Relaxed structures from a DFT study of Na on In's site in In2O3 (Ia-3)

They can include metastable forms and reference structures, such as a clean host or a free molecule. Learned potentials proposed many of the starting structures, and made any amorphous part.

A periodic cell (In31NaO48, charge +4), relaxed in r2SCAN:
80
Lattice="0 0 -10.1568 0 10.1568 0 10.1568 0 0" pbc="T T T"
In 5.067 10.151 -10.153
In 7.637 7.284 -10.147
O 3.743 1.416 -9.277
O 6.486 3.733 -9.169
O 8.828 8.812 -9.174
O 1.391 6.577 -9.129
O 9.106 1.464 -8.865
O 0.983 3.714 -8.853
O 4.077 8.647 -8.914
O 6.048 6.513 -8.816
O 6.408 0.964 -8.72
O 3.732 4.129 -8.735
O 8.798 6.03 -8.727
O 0.98 9.676 -8.14
In 5.042 2.527 -7.934
In 10.071 7.545 -7.847
Na 3.127 0.009 -7.625
In 2.202 5.078 -7.618
In 7.248 5.079 -7.616
In 7.956 10.155 -7.619
In 10.072 2.611 -7.39
In 5.038 7.631 -7.3
O 0.993 0.473 -7.096
O 8.796 4.123 -6.503
O 3.736 6.028 -6.504
O 6.409 9.187 -6.519
O 6.048 3.644 -6.419
O 0.985 6.44 -6.385
O 9.106 8.691 -6.368
O 4.081 1.512 -6.326
O 8.832 1.341 -6.065
O 1.392 3.577 -6.105
O 6.482 6.423 -6.065
O 3.728 8.752 -5.97
In 5.068 0.008 -5.085
In 7.636 2.87 -5.089
In 0.014 5.039 -5.064
In 5.099 5.086 -5.074
In 2.565 7.268 -5.056
In 2.628 2.267 -5.008
In 7.582 7.918 -5.04
In 10.1 10.08 -5.034
O 6.534 1.331 -4.136
O 3.695 3.779 -4.079
O 8.758 6.408 -4.096
O 1.422 8.803 -4.074
O 1.011 1.396 -3.862
O 9.202 3.638 -3.752
O 6.452 4.105 -3.67
O 4.136 6.5 -3.734
O 6.064 8.749 -3.73
O 3.774 0.994 -3.608
O 1.359 6.037 -3.646
O 8.822 9.141 -3.594
In 5.127 2.557 -2.87
In 0.025 7.603 -2.837
In 2.229 0.003 -2.539
In 2.913 5.08 -2.541
In 7.974 5.08 -2.542
In 7.278 10.153 -2.54
In 0.019 2.552 -2.241
In 5.125 7.6 -2.212
O 8.82 1.014 -1.485
O 3.775 9.165 -1.469
O 6.067 1.405 -1.351
O 1.36 4.117 -1.434
O 6.454 6.052 -1.407
O 4.134 3.659 -1.346
O 9.206 6.517 -1.326
O 1.01 8.761 -1.219
O 1.417 1.352 -1.006
O 8.753 3.755 -0.98
O 3.695 6.38 -1
O 6.526 8.822 -0.941
In 2.623 7.889 -0.071
In 10.098 0.073 -0.046
In 7.586 2.233 -0.037
In 2.562 2.884 -0.026
In 0.016 5.117 -0.013
In 5.098 5.072 -0.004

A periodic cell (In31NaO48, charge -1, atomic moments summing to 0.9 μB), relaxed in r2SCAN:
80
Lattice="0 0 -10.1568 0 10.1568 0 10.1568 0 0" pbc="T T T"
In 7.61 2.19 -10.155
In 2.551 2.869 -10.155
In 5.065 5.088 -10.154
In 0.009 0.004 -10.145
In 5.058 0.007 -10.144
In 2.533 7.976 -10.139
O 3.729 1.398 -9.262
O 6.499 3.743 -9.193
O 1.422 6.394 -9.2
O 8.704 8.819 -9.197
O 4.178 8.625 -8.9
O 9.185 1.432 -8.817
O 0.962 3.645 -8.819
O 6.05 6.502 -8.806
O 1.294 9.145 -8.787
O 6.437 0.966 -8.736
O 3.731 4.134 -8.736
O 8.812 6.05 -8.735
In 5.054 2.518 -7.976
In 0.013 7.631 -7.972
Na 2.884 0.005 -7.617
In 7.962 -0.001 -7.619
In 2.185 5.076 -7.62
In 7.273 5.078 -7.619
In 0.014 2.521 -7.265
In 5.056 7.633 -7.255
O 1.296 1.007 -6.461
O 8.817 4.108 -6.507
O 3.731 6.018 -6.503
O 6.438 9.187 -6.505
O 6.054 3.659 -6.435
O 0.964 6.507 -6.421
O 9.187 8.723 -6.424
O 4.187 1.533 -6.332
O 8.699 1.336 -6.046
O 1.425 3.758 -6.038
O 6.501 6.412 -6.043
O 3.73 8.757 -5.978
In 0.011 0.002 -5.097
In 2.539 2.173 -5.109
In 7.606 2.878 -5.083
In 0 5.083 -5.082
In 5.064 5.063 -5.086
In 2.551 7.286 -5.085
In 7.612 7.968 -5.085
In 5.059 10.155 -5.1
O 6.498 1.339 -4.107
O 3.638 3.729 -4.108
O 8.725 6.42 -4.112
O 1.416 8.812 -4.105
O 0.964 1.427 -3.723
O 9.182 3.655 -3.739
O 6.414 4.107 -3.658
O 1.34 6.051 -3.657
O 4.116 6.484 -3.73
O 6.054 8.731 -3.733
O 8.816 9.194 -3.663
O 3.731 0.965 -3.638
In 5.066 2.531 -2.886
In 10.152 7.619 -2.892
In 2.19 0.001 -2.542
In 7.27 0.001 -2.542
In 2.88 5.076 -2.542
In 7.953 5.077 -2.542
In 10.152 2.536 -2.193
In 5.066 7.625 -2.197
O 8.816 0.962 -1.422
O 6.056 1.426 -1.351
O 4.116 3.671 -1.353
O 1.339 4.106 -1.425
O 6.415 6.049 -1.424
O 0.962 8.731 -1.359
O 3.729 9.188 -1.44
O 9.182 6.5 -1.345
O 1.418 1.344 -0.977
O 8.724 3.736 -0.972
O 3.641 6.424 -0.975
O 6.497 8.819 -0.975
In 10.154 5.069 0
In 7.606 7.279 -0.002

A periodic cell (In31NaO48, charge +1, atomic moments summing to 0.9 μB), relaxed in r2SCAN:
80
Lattice="0 0 -10.1568 0 10.1568 0 10.1568 0 0" pbc="T T T"
In 5.103 5.075 -10.154
In 7.619 7.283 -10.14
In 5.053 10.148 -10.143
O 3.739 1.419 -9.304
O 6.492 3.738 -9.185
O 8.85 8.813 -9.161
O 1.386 6.593 -9.127
O 9.142 1.464 -8.877
O 0.97 3.729 -8.853
O 4.078 8.615 -8.92
O 6.056 6.518 -8.807
O 6.423 0.958 -8.725
O 3.725 4.152 -8.748
O 8.795 6.015 -8.734
O 1.023 9.68 -8.138
In 5.028 2.524 -7.96
In 10.048 7.505 -7.846
Na 3.195 -0.001 -7.618
In 7.944 -0.001 -7.619
In 2.213 5.079 -7.618
In 7.221 5.078 -7.618
In 10.048 2.653 -7.391
In 5.027 7.633 -7.278
O 1.024 0.463 -7.106
O 8.794 4.14 -6.501
O 3.726 6.003 -6.487
O 6.423 9.199 -6.511
O 6.056 3.637 -6.428
O 0.971 6.426 -6.384
O 9.14 8.692 -6.36
O 4.081 1.544 -6.316
O 8.854 1.343 -6.078
O 1.386 3.562 -6.11
O 6.492 6.419 -6.051
O 3.739 8.739 -5.932
In 5.053 0.007 -5.093
In 7.621 2.872 -5.095
In 5.103 5.083 -5.081
In 2.634 2.263 -5.012
In 0.014 5.04 -5.05
In 2.582 7.268 -5.045
In 7.568 7.928 -5.043
In 10.083 10.087 -4.994
O 6.537 1.331 -4.143
O 3.684 3.786 -4.088
O 8.744 6.401 -4.095
O 1.405 8.805 -4.053
O 1.007 1.405 -3.878
O 9.203 3.631 -3.756
O 6.45 4.103 -3.663
O 4.149 6.492 -3.722
O 6.063 8.747 -3.724
O 3.769 1.004 -3.598
O 1.359 6.037 -3.646
O 8.812 9.144 -3.584
In 5.128 2.554 -2.872
In 0.02 7.596 -2.844
In 2.237 0 -2.54
In 7.252 0 -2.539
In 2.92 5.079 -2.54
In 7.966 5.079 -2.54
In 0.021 2.561 -2.237
In 5.127 7.604 -2.206
O 8.812 1.013 -1.496
O 3.768 9.155 -1.482
O 6.063 1.409 -1.355
O 4.148 3.666 -1.357
O 1.359 4.12 -1.434
O 6.45 6.054 -1.416
O 9.204 6.527 -1.323
O 1.007 8.751 -1.204
O 1.405 1.35 -1.026
O 8.745 3.756 -0.985
O 3.684 6.373 -0.992
O 6.536 8.826 -0.934
In 10.082 0.067 -0.087
In 2.634 7.895 -0.066
In 7.569 2.228 -0.037
In 2.58 2.89 -0.036
In 0.014 5.116 -0.03

A periodic cell (In63NaO96, charge -2), relaxed in r2SCAN:
160
Lattice="-10.1568 -10.1568 0 -10.1568 0 -10.1568 0 -10.1568 -10.1568" pbc="T T T"
In -15.233 -15.235 -20.309
O -11.637 -11.49 -19.346
O -14.266 -13.802 -18.972
O -16.574 -16.16 -18.885
In -13.032 -15.23 -17.781
In -12.358 -10.157 -17.775
In -15.231 -12.696 -17.426
In -10.134 -7.642 -17.416
O -16.575 -14.255 -16.658
O -13.906 -11.122 -16.66
O -14.236 -16.626 -16.592
O -11.14 -11.59 -16.576
O -8.871 -9.139 -16.605
O -16.108 -18.78 -16.475
O -18.873 -16.537 -16.196
O -13.808 -13.887 -16.202
O -11.637 -8.825 -16.204
In -10.141 -10.144 -15.253
In -7.603 -7.993 -15.28
In -12.701 -17.427 -15.243
In -20.307 -15.236 -15.237
In -15.24 -15.247 -15.243
In -17.768 -13.039 -15.234
In -12.694 -12.345 -15.236
In -15.235 -10.156 -15.231
O -13.79 -18.968 -14.255
O -16.666 -16.573 -14.258
O -11.582 -13.893 -14.264
O -13.818 -8.815 -14.264
O -8.74 -11.504 -14.25
O -11.121 -16.658 -13.894
O -16.196 -13.807 -13.901
O -14.268 -11.582 -13.896
O -9.183 -8.729 -13.859
O -11.125 -6.502 -13.891
O -13.894 -16.203 -13.81
O -18.968 -14.263 -13.809
O -8.811 -14.267 -13.809
O -11.497 -11.12 -13.813
O -6.413 -9.193 -13.776
In -15.243 -17.782 -13.05
In -10.155 -12.691 -13.042
In -17.421 -15.236 -12.696
In -12.354 -15.235 -12.696
In -13.037 -10.158 -12.693
In -7.962 -10.153 -12.697
In -2.881 -10.155 -12.698
In -12.348 -5.079 -12.697
In -5.076 -12.693 -12.362
In -10.156 -17.779 -12.349
In -15.243 -12.688 -12.342
In -10.152 -7.621 -12.346
O -11.497 -19.35 -11.579
O -8.811 -16.204 -11.582
O -13.895 -14.268 -11.582
O -16.57 -11.12 -11.614
O -6.422 -11.129 -11.575
O -11.49 -9.192 -11.575
O -8.811 -6.05 -11.584
O -11.122 -13.813 -11.498
O -19.34 -11.584 -11.533
O -9.188 -11.584 -11.49
O -14.247 -8.736 -11.508
O -4.111 -8.73 -11.495
O -6.039 -6.508 -11.491
O -11.126 -3.656 -11.502
O -11.583 -16.577 -11.129
O -16.667 -13.898 -11.134
O -6.5 -13.886 -11.122
O -13.791 -11.501 -11.136
O -3.662 -11.499 -11.128
O -8.725 -8.819 -11.106
O -11.578 -6.422 -11.123
In -7.595 -17.443 -10.152
In -10.15 -15.242 -10.155
In -7.613 -12.351 -10.156
In -10.15 -10.157 -10.153
In -5.078 -10.158 -10.161
In -12.7 -7.965 -10.152
In -2.537 -7.968 -10.155
In -7.612 -7.274 -10.158
In -10.15 -5.078 -10.156
In -12.698 -2.881 -10.157
In -12.701 -13.043 -10.15
In -17.761 -12.321 -10.113
In -15.248 -10.165 -10.125
In -5.083 -5.066 -10.148
In -10.142 -0.013 -10.14
O -16.553 -8.734 -9.285
O -8.731 -13.888 -9.191
O -11.567 -11.506 -9.191
O -6.503 -8.82 -9.188
O -13.804 -6.412 -9.192
O -3.65 -6.426 -9.191
O -8.716 -3.777 -9.196
O -16.112 -11.689 -8.913
O -9.187 -16.658 -8.817
O -14.237 -13.842 -8.799
O -6.042 -11.583 -8.812
O -11.103 -8.732 -8.815
O -0.983 -8.725 -8.816
O -9.184 -6.516 -8.817
O -8.873 -1.018 -8.788
O -11.485 -14.27 -8.729
O -8.806 -11.125 -8.729
O -13.85 -9.188 -8.731
O -3.749 -9.192 -8.732
O -6.418 -6.058 -8.733
O -11.492 -4.107 -8.736
In -10.149 -12.697 -7.963
In -15.257 -7.643 -7.954
In -5.074 -7.617 -7.966
In -10.134 -2.516 -7.977
In -7.962 -15.234 -7.617
Na -17.414 -10.159 -7.616
In -12.337 -10.157 -7.618
In -7.266 -10.157 -7.618
In -7.963 -5.08 -7.618
In -2.875 -5.083 -7.611
In -10.15 -7.617 -7.272
In -5.101 -2.513 -7.28
O -13.849 -11.125 -6.504
O -8.806 -9.189 -6.507
O -1.335 -6.051 -6.499
O -11.485 -6.044 -6.506
O -6.418 -4.153 -6.507
O -9.185 -13.797 -6.418
O -11.103 -11.582 -6.42
O -6.043 -8.732 -6.424
O -4.109 -6.511 -6.42
O -9.188 -3.654 -6.417
O -6.503 -11.493 -6.047
O -11.567 -8.808 -6.044
O -8.731 -6.426 -6.044
O -3.648 -3.744 -6.043
O -6.395 -1.423 -5.946
In -12.7 -12.349 -5.083
In -10.15 -10.156 -5.082
In -15.246 -10.148 -5.109
In -7.613 -7.963 -5.08
In -2.541 -7.276 -5.079
In -10.151 -5.072 -5.08
In -5.076 -5.079 -5.083
In -7.595 -2.871 -5.082
O -8.725 -11.493 -4.129
O -6.499 -6.429 -4.113
O -1.421 -3.736 -4.113
O -11.49 -11.122 -3.66
O -6.422 -9.185 -3.66
O -9.188 -8.728 -3.745
O -3.732 -6.048 -3.654
O -6.035 -3.684 -3.718
O -4.09 -1.42 -3.726
In -10.152 -12.692 -2.889
In -5.075 -7.621 -2.873
In -7.962 -10.16 -2.538
In -7.27 -5.079 -2.539
O -6.035 -6.475 -1.36
O -3.732 -4.11 -1.425
O -8.741 -8.809 -0.985

A periodic cell (In63NaO96), relaxed in r2SCAN:
160
Lattice="-10.1568 -10.1568 0 -10.1568 0 -10.1568 0 -10.1568 -10.1568" pbc="T T T"
O -11.578 -11.495 -19.336
O -14.276 -13.801 -18.97
O -16.581 -16.174 -18.888
O -9.144 -10.664 -18.338
In -13.058 -15.247 -17.781
In -12.414 -10.157 -17.774
In -10.234 -7.618 -17.503
In -15.27 -12.704 -17.433
O -9.145 -9.649 -17.21
O -16.606 -14.28 -16.651
O -13.949 -11.124 -16.661
O -14.264 -16.654 -16.587
O -16.202 -18.788 -16.481
O -11.248 -11.625 -16.55
O -18.927 -16.734 -16.244
O -13.837 -13.896 -16.212
O -11.578 -8.819 -16.212
In -10.214 -10.223 -15.269
In -12.704 -17.436 -15.247
In -15.236 -15.237 -15.244
In -10.162 -15.236 -15.228
In -17.79 -13.05 -15.219
In -12.759 -12.372 -15.207
In -7.527 -7.929 -15.2
In -10.166 -5.106 -15.234
O -13.805 -18.97 -14.256
O -11.598 -13.9 -14.263
O -8.768 -11.499 -14.288
O -13.82 -8.822 -14.285
O -16.655 -16.54 -14.24
O -9.179 -8.747 -14.05
O -11.129 -16.664 -13.898
O -16.204 -13.806 -13.9
O -14.291 -11.57 -13.895
O -11.127 -6.519 -13.905
O -13.896 -16.2 -13.814
O -18.986 -14.283 -13.806
O -8.813 -14.259 -13.811
O -11.524 -11.138 -13.803
O -6.41 -9.177 -13.763
In -15.221 -17.766 -13.031
In -10.169 -12.702 -13.042
In -17.429 -15.236 -12.696
In -12.357 -15.235 -12.696
In -13.049 -10.15 -12.695
In -7.963 -10.179 -12.733
In -2.893 -10.163 -12.696
In -12.358 -5.078 -12.696
In -15.221 -12.704 -12.361
In -5.077 -12.697 -12.354
In -10.152 -7.622 -12.392
In -10.169 -17.768 -12.349
O -11.524 -19.333 -11.589
O -8.813 -16.211 -11.58
O -13.896 -14.27 -11.578
O -16.566 -11.136 -11.628
O -6.433 -11.135 -11.588
O -11.483 -9.177 -11.607
O -8.829 -6.031 -11.585
O -11.129 -13.808 -11.494
O -9.19 -11.579 -11.511
O -14.247 -8.732 -11.514
O -4.135 -8.743 -11.496
O -6.047 -6.509 -11.492
O -11.127 -3.639 -11.488
O -19.335 -11.566 -11.342
O -16.656 -13.931 -11.151
O -8.734 -8.805 -11.198
O -11.599 -16.571 -11.129
O -6.506 -13.889 -11.12
O -13.806 -11.5 -11.135
O -3.664 -11.491 -11.107
O -11.573 -6.413 -11.138
In -7.588 -17.437 -10.163
In -10.162 -15.235 -10.163
In -5.08 -15.233 -10.157
In -17.683 -12.384 -10.192
In -7.629 -12.358 -10.161
In -10.157 -10.156 -10.177
In -5.113 -10.159 -10.157
In -12.697 -7.956 -10.161
In -2.602 -7.941 -10.184
In -7.634 -7.263 -10.172
In -10.166 -5.051 -10.157
In -12.712 -2.875 -10.151
In -12.704 -13.035 -10.145
In -15.242 -10.159 -10.14
In -0.057 -10.09 -10.123
In -5.079 -5.077 -10.147
O -16.56 -8.745 -9.293
O -8.742 -13.893 -9.184
O -11.57 -11.498 -9.19
O -6.545 -8.809 -9.193
O -13.813 -6.417 -9.196
O -3.68 -6.417 -9.18
O -8.769 -3.58 -9.147
O -16.204 -11.682 -8.909
O -9.203 -16.665 -8.829
O -14.264 -13.815 -8.805
O -6.071 -11.581 -8.812
O -11.1 -8.722 -8.832
O -1.092 -8.69 -8.842
O -9.196 -6.445 -8.821
O -11.501 -14.271 -8.727
O -8.828 -11.123 -8.741
O -13.864 -9.192 -8.727
O -3.792 -9.19 -8.73
O -6.45 -6.033 -8.741
O -11.513 -4.108 -8.73
In -10.159 -12.705 -7.958
In -15.265 -7.641 -7.961
In -5.113 -7.61 -7.959
In -10.233 -2.539 -7.889
In -7.972 -15.262 -7.629
Na -17.216 -10.156 -7.618
In -12.335 -10.157 -7.618
In -7.297 -10.157 -7.618
In -7.972 -5.052 -7.605
In -2.901 -5.066 -7.611
In -10.159 -7.609 -7.277
In -5.109 -2.515 -7.273
O -13.864 -11.12 -6.507
O -8.828 -9.191 -6.494
O -11.501 -6.042 -6.508
O -1.356 -6.049 -6.505
O -6.424 -4.139 -6.503
O -9.196 -13.867 -6.413
O -11.1 -11.593 -6.403
O -6.072 -8.733 -6.423
O -4.119 -6.511 -6.422
O -9.204 -3.648 -6.405
O -8.743 -6.42 -6.051
O -6.545 -11.505 -6.042
O -11.571 -8.817 -6.045
O -3.656 -3.739 -6.039
O -6.402 -1.412 -5.939
In -12.698 -12.358 -5.073
In -15.242 -10.153 -5.094
In -10.158 -10.158 -5.058
In -5.113 -10.154 -5.077
In -7.629 -7.956 -5.074
In -2.555 -7.282 -5.085
In -5.08 -5.08 -5.078
In -7.588 -2.876 -5.072
O -6.505 -6.425 -4.115
O -1.416 -3.743 -4.097
O -8.733 -11.508 -4.037
O -9.191 -8.733 -3.724
O -3.73 -6.051 -3.658
O -6.038 -3.68 -3.717
O -4.09 -1.424 -3.721
O -11.483 -11.136 -3.628
O -6.433 -9.179 -3.647
In -5.077 -7.617 -2.882
In -10.152 -12.691 -2.843
In -7.962 -10.134 -2.501
In -7.273 -5.079 -2.539
O -6.038 -6.478 -1.361
O -3.731 -4.105 -1.42
O -8.768 -8.814 -0.947

A periodic cell (In31NaO48, charge +2, net moment 2 μB), relaxed in HSE06:
80
Lattice="0 0 -10.1568 0 10.1568 0 10.1568 0 0" pbc="T T T"
O 3.771 1.448 -9.316
O 6.486 3.724 -9.184
O 8.849 8.807 -9.153
O 1.388 6.611 -9.11
O 9.157 1.456 -8.871
O 4.095 8.626 -8.919
O 0.98 3.743 -8.842
O 6.089 6.492 -8.842
O 6.434 0.951 -8.722
O 3.733 4.173 -8.716
O 8.797 6.007 -8.739
O 1.007 9.686 -8.069
In 5.041 2.52 -7.958
In 10.025 7.49 -7.839
Na 3.199 0.034 -7.708
In 2.211 5.11 -7.629
In 7.233 5.055 -7.633
In 7.951 10.152 -7.621
In 10.052 2.657 -7.39
In 5.109 7.628 -7.371
O 1.016 0.413 -7.106
O 8.786 4.126 -6.497
O 3.731 6.177 -6.497
O 6.371 9.184 -6.52
O 6.029 3.649 -6.426
O 0.959 6.4 -6.374
O 9.109 8.688 -6.357
O 4.072 1.464 -6.316
O 8.846 1.339 -6.085
O 1.403 3.561 -6.114
O 6.491 6.421 -6.082
O 3.65 8.755 -5.92
In 5.132 0.064 -5.065
In 7.625 2.882 -5.095
In 5.112 5.114 -5.076
In 2.645 2.267 -5.003
In 10.153 5.02 -5.042
In 2.493 7.211 -4.992
In 7.568 7.91 -5.036
In 10.053 10.094 -4.977
O 6.564 1.348 -4.121
O 3.693 3.802 -4.104
O 8.74 6.394 -4.088
O 1.399 8.799 -4.058
O 1.02 1.391 -3.873
O 9.203 3.619 -3.75
O 6.447 4.11 -3.674
O 4.119 6.507 -3.733
O 6.054 8.755 -3.743
O 3.786 1.004 -3.604
O 1.33 6.014 -3.618
O 8.801 9.132 -3.581
In 5.136 2.567 -2.861
In 0.002 7.598 -2.831
In 2.241 0.005 -2.534
In 2.916 5.068 -2.529
In 7.966 5.069 -2.535
In 7.261 10.154 -2.525
In 0.023 2.555 -2.224
In 5.123 7.608 -2.21
O 8.818 1.009 -1.49
O 3.767 9.155 -1.474
O 6.078 1.414 -1.356
O 4.139 3.667 -1.357
O 1.363 4.109 -1.421
O 6.447 6.058 -1.431
O 9.207 6.514 -1.319
O 1.012 8.752 -1.207
O 1.411 1.346 -1.018
O 8.748 3.75 -0.987
O 3.691 6.37 -0.999
O 6.532 8.821 -0.952
In 10.075 0.06 -0.092
In 2.642 7.883 -0.076
In 5.07 0.003 -0.005
In 7.585 2.224 -0.029
In 2.574 2.897 -0.024
In 0.012 5.106 -0.026
In 5.11 5.062 -0.014
In 7.637 7.283 -0.009

A periodic cell (In31NaO48, charge +1, net moment 1 μB), relaxed in HSE06:
80
Lattice="0 0 -10.1568 0 10.1568 0 10.1568 0 0" pbc="T T T"
In 5.099 5.074 -10.154
In 7.617 7.282 -10.142
In 5.062 10.144 -10.145
O 3.758 1.429 -9.312
O 6.483 3.733 -9.185
O 8.852 8.812 -9.152
O 1.382 6.602 -9.124
O 9.146 1.464 -8.878
O 4.085 8.622 -8.919
O 0.967 3.742 -8.848
O 3.717 4.149 -8.753
O 6.057 6.508 -8.803
O 6.432 0.958 -8.729
O 8.787 6.014 -8.741
O 1.024 9.712 -8.1
In 5.033 2.524 -7.962
In 10.034 7.489 -7.844
Na 3.232 0.001 -7.618
In 7.954 0 -7.618
In 2.208 5.078 -7.618
In 7.215 5.078 -7.618
In 10.034 2.668 -7.392
In 5.032 7.633 -7.275
O 1.024 0.44 -7.138
O 8.787 4.142 -6.495
O 3.717 6.008 -6.484
O 6.432 9.198 -6.508
O 6.057 3.648 -6.433
O 0.968 6.415 -6.388
O 9.146 8.692 -6.358
O 4.087 1.535 -6.317
O 8.854 1.345 -6.084
O 1.382 3.553 -6.112
O 6.482 6.423 -6.051
O 3.757 8.729 -5.925
In 5.062 0.012 -5.091
In 7.616 2.874 -5.095
In 5.099 5.082 -5.082
In 2.643 2.265 -5.011
In 0.012 5.043 -5.049
In 2.582 7.267 -5.045
In 7.57 7.93 -5.049
In 10.067 10.09 -4.98
O 6.532 1.333 -4.137
O 3.686 3.783 -4.085
O 8.746 6.404 -4.089
O 1.401 8.803 -4.049
O 1.01 1.399 -3.877
O 9.206 3.632 -3.756
O 6.45 4.099 -3.666
O 4.145 6.484 -3.719
O 6.068 8.747 -3.724
O 3.766 1.005 -3.598
O 1.361 6.04 -3.65
O 8.806 9.143 -3.583
In 5.124 2.551 -2.871
In 0.019 7.595 -2.85
In 2.235 0 -2.54
In 7.243 -0.001 -2.54
In 2.919 5.078 -2.54
In 7.965 5.078 -2.54
In 0.019 2.561 -2.23
In 5.124 7.605 -2.209
O 8.807 1.013 -1.497
O 3.766 9.152 -1.482
O 6.068 1.409 -1.356
O 4.145 3.673 -1.361
O 1.361 4.116 -1.43
O 6.45 6.057 -1.413
O 9.206 6.524 -1.324
O 1.009 8.757 -1.202
O 1.402 1.353 -1.03
O 8.746 3.753 -0.991
O 3.686 6.373 -0.995
O 6.532 8.822 -0.942
In 10.067 0.066 -0.1
In 2.643 7.891 -0.069
In 7.571 2.226 -0.031
In 2.582 2.89 -0.034
In 0.011 5.113 -0.03

A periodic cell (In31NaO48), relaxed in HSE06:
80
Lattice="0 0 -10.1568 0 10.1568 0 10.1568 0 0" pbc="T T T"
In 10.12 0.071 -10.144
In 5.101 5.078 -10.149
In 7.614 7.284 -10.14
In 5.063 10.149 -10.143
O 3.767 1.442 -9.322
O 6.489 3.739 -9.186
O 8.767 8.817 -9.178
O 1.398 6.59 -9.14
O 9.107 1.484 -8.865
O 4.11 8.622 -8.921
O 0.965 3.718 -8.834
O 6.064 6.499 -8.797
O 6.419 0.958 -8.728
O 3.717 4.156 -8.749
O 8.816 6.045 -8.731
O 1 9.662 -8.174
In 5.037 2.519 -7.962
In 10.095 7.602 -7.885
Na 3.101 0 -7.619
In 7.942 0 -7.618
In 2.191 5.079 -7.618
In 7.258 5.078 -7.619
In 10.094 2.554 -7.352
In 5.035 7.637 -7.275
O 1 0.494 -7.062
O 8.816 4.112 -6.505
O 3.718 6.001 -6.488
O 6.418 9.197 -6.509
O 6.065 3.657 -6.439
O 0.966 6.439 -6.402
O 9.108 8.672 -6.372
O 4.111 1.535 -6.315
O 8.767 1.339 -6.058
O 1.398 3.565 -6.097
O 6.489 6.417 -6.05
O 3.766 8.715 -5.915
In 5.063 0.008 -5.094
In 7.614 2.871 -5.097
In 0.005 5.049 -5.071
In 5.101 5.078 -5.087
In 2.575 7.262 -5.053
In 7.576 7.935 -5.053
In 10.12 10.085 -5.093
In 2.644 2.244 -5.025
O 6.518 1.338 -4.116
O 3.687 3.773 -4.085
O 8.745 6.404 -4.09
O 1.408 8.797 -4.051
O 1.005 1.397 -3.888
O 9.208 3.635 -3.75
O 6.452 4.102 -3.665
O 1.357 6.036 -3.656
O 4.144 6.48 -3.72
O 6.079 8.746 -3.725
O 3.759 0.996 -3.596
O 8.832 9.164 -3.623
In 5.123 2.545 -2.868
In 0.014 7.614 -2.853
In 2.214 0 -2.54
In 7.279 0 -2.54
In 2.913 5.078 -2.54
In 7.975 5.078 -2.539
In 0.013 2.542 -2.227
In 5.122 7.612 -2.211
O 8.832 0.991 -1.457
O 3.759 9.161 -1.483
O 6.08 1.41 -1.355
O 4.144 3.676 -1.36
O 1.356 4.119 -1.424
O 6.451 6.054 -1.415
O 9.209 6.521 -1.33
O 1.006 8.76 -1.191
O 1.408 1.359 -1.028
O 8.745 3.752 -0.989
O 3.687 6.383 -0.995
O 6.518 8.818 -0.964
In 2.644 7.912 -0.054
In 7.576 2.222 -0.027
In 2.575 2.895 -0.027
In 0.004 5.107 -0.009

A periodic cell (In31NaO48, charge -2), relaxed in HSE06:
80
Lattice="0 0 -10.1568 0 10.1568 0 10.1568 0 0" pbc="T T T"
In 7.604 2.182 -10.152
In 0.004 5.07 -10.155
In 7.601 7.272 -10.153
In 5.068 5.086 -10.148
In 2.544 7.987 -10.116
In 0.006 10.14 -10.142
In 5.052 10.145 -10.13
O 3.754 1.423 -9.29
O 6.497 3.73 -9.193
O 1.428 6.383 -9.197
O 8.679 8.815 -9.19
O 4.188 8.625 -8.912
O 9.183 1.427 -8.817
O 0.967 3.641 -8.818
O 6.069 6.475 -8.803
O 1.269 9.123 -8.8
O 6.44 0.964 -8.737
O 3.73 4.138 -8.736
O 8.821 6.045 -8.741
In 5.048 2.509 -7.96
In 0.012 7.635 -7.979
In 7.957 -0.001 -7.62
In 2.186 5.078 -7.619
In 7.274 5.078 -7.62
Na 2.878 10.154 -7.62
In 0.013 2.52 -7.261
In 5.049 7.646 -7.28
O 8.822 4.11 -6.5
O 3.731 6.018 -6.504
O 6.44 9.191 -6.502
O 1.271 1.031 -6.44
O 6.069 3.681 -6.438
O 0.967 6.514 -6.422
O 9.183 8.728 -6.423
O 4.191 1.533 -6.326
O 8.68 1.34 -6.051
O 1.429 3.771 -6.042
O 6.497 6.425 -6.046
O 3.753 8.733 -5.95
In 0.006 0.015 -5.098
In 5.053 0.01 -5.109
In 2.545 2.169 -5.124
In 7.601 2.883 -5.087
In 0.005 5.085 -5.085
In 5.068 5.069 -5.092
In 2.558 7.284 -5.082
In 7.605 7.973 -5.087
O 6.5 1.346 -4.098
O 3.646 3.732 -4.107
O 8.73 6.424 -4.111
O 1.408 8.812 -4.115
O 0.963 1.426 -3.71
O 9.181 3.662 -3.734
O 6.417 4.108 -3.659
O 1.343 6.053 -3.658
O 4.118 6.477 -3.724
O 6.055 8.737 -3.731
O 8.81 9.193 -3.666
O 3.725 0.97 -3.633
In 5.063 2.526 -2.888
In 10.153 7.626 -2.895
In 2.181 -0.001 -2.541
In 7.264 -0.001 -2.542
In 2.888 5.078 -2.542
In 7.956 5.078 -2.542
In 10.154 2.529 -2.189
In 5.063 7.629 -2.196
O 8.81 0.962 -1.417
O 6.056 1.418 -1.352
O 4.118 3.679 -1.36
O 1.343 4.103 -1.425
O 6.418 6.047 -1.424
O 0.962 8.729 -1.373
O 3.725 9.185 -1.45
O 9.181 6.494 -1.349
O 1.408 1.343 -0.967
O 8.729 3.731 -0.973
O 3.646 6.424 -0.976
O 6.498 8.81 -0.985
In 2.558 2.871 -0.001
